Relaxed structures: Li3Sb

Shear strain was applied to Li3Sb between [001] and [110]. The strain is the decrease of the right angle between them, in hundredths of a radian. Only the atoms relaxed in the strained cells.

Li3Sb (Fm-3m), relaxed in r2SCAN (VASP):
{"group": "Fm-3m", "cell": {"a": 6.532}, "sites": [["Li", "4b", 0, 0, 0.5], ["Li", "8c", 0.25, 0.25, 0.25], ["Sb", "4a", 0, 0, 0]]}

Li3Sb (Fm-3m), relaxed in PBEsol+D3(BJ) (GPAW):
{"group": "Fm-3m", "cell": {"a": 6.344}, "sites": [["Li", "4b", 0, 0, 0.5], ["Li", "8c", 0.25, 0.25, 0.25], ["Sb", "4a", 0, 0, 0]]}

Li3Sb (Fm-3m), +1.8% shear strain between [001] and [110], relaxed in r2SCAN (VASP):
{"group": "C2/m", "cell": {"a": 7.932, "b": 4.619, "c": 4.619, "beta": 124.58}, "sites": [["Li", "2d", 0, 0.5, 0.5], ["Li", "4i", 0.2499, 0.5, 0.2492], ["Sb", "2a", 0, 0, 0]]}

Li3Sb (Fm-3m), +1.8% shear strain between [001] and [110], relaxed in PBEsol (VASP):
{"group": "C2/m", "cell": {"a": 7.884, "b": 4.591, "c": 4.591, "beta": 124.58}, "sites": [["Li", "2d", 0, 0.5, 0.5], ["Li", "4i", 0.2499, 0.5, 0.2495], ["Sb", "2a", 0, 0, 0]]}

Li3Sb (Fm-3m), +3.6% shear strain between [001] and [110], relaxed in r2SCAN (VASP):
{"group": "C2/m", "cell": {"a": 7.864, "b": 4.619, "c": 4.619, "beta": 123.88}, "sites": [["Li", "2d", 0, 0.5, 0.5], ["Li", "4i", 0.2491, 0.5, 0.2473], ["Sb", "2a", 0, 0, 0]]}

Li3Sb (Fm-3m), +3.6% shear strain between [001] and [110], relaxed in PBEsol (VASP):
{"group": "C2/m", "cell": {"a": 7.817, "b": 4.591, "c": 4.591, "beta": 123.88}, "sites": [["Li", "2d", 0, 0.5, 0.5], ["Li", "4i", 0.2497, 0.5, 0.2488], ["Sb", "2a", 0, 0, 0]]}

Li3Sb (Fm-3m), +3.6% shear strain between [001] and [110], relaxed in PBEsol+D3(BJ) (GPAW):
{"group": "C2/m", "cell": {"a": 7.639, "b": 4.486, "c": 4.487, "beta": 123.88}, "sites": [["Li", "2d", 0, 0.5, 0.5], ["Li", "4i", 0.2499, 0.5, 0.2503], ["Sb", "2a", 0, 0, 0]]}

Li3Sb (Fm-3m), +5.4% shear strain between [001] and [110], relaxed in r2SCAN (VASP):
{"group": "C2/m", "cell": {"a": 7.797, "b": 4.619, "c": 4.62, "beta": 123.19}, "sites": [["Li", "2d", 0, 0.5, 0.5], ["Li", "4i", 0.2479, 0.5, 0.2448], ["Sb", "2a", 0, 0, 0]]}

Li3Sb (Fm-3m), +5.4% shear strain between [001] and [110], relaxed in PBEsol (VASP):
{"group": "C2/m", "cell": {"a": 7.749, "b": 4.591, "c": 4.592, "beta": 123.19}, "sites": [["Li", "2d", 0, 0.5, 0.5], ["Li", "4i", 0.2492, 0.5, 0.248], ["Sb", "2a", 0, 0, 0]]}

Li3Sb (Fm-3m), +5.4% shear strain between [001] and [110], relaxed in PBEsol+D3(BJ) (GPAW):
{"group": "C2/m", "cell": {"a": 7.573, "b": 4.486, "c": 4.488, "beta": 123.19}, "sites": [["Li", "2d", 0, 0.5, 0.5], ["Li", "4i", 0.2494, 0.5, 0.2503], ["Sb", "2a", 0, 0, 0]]}
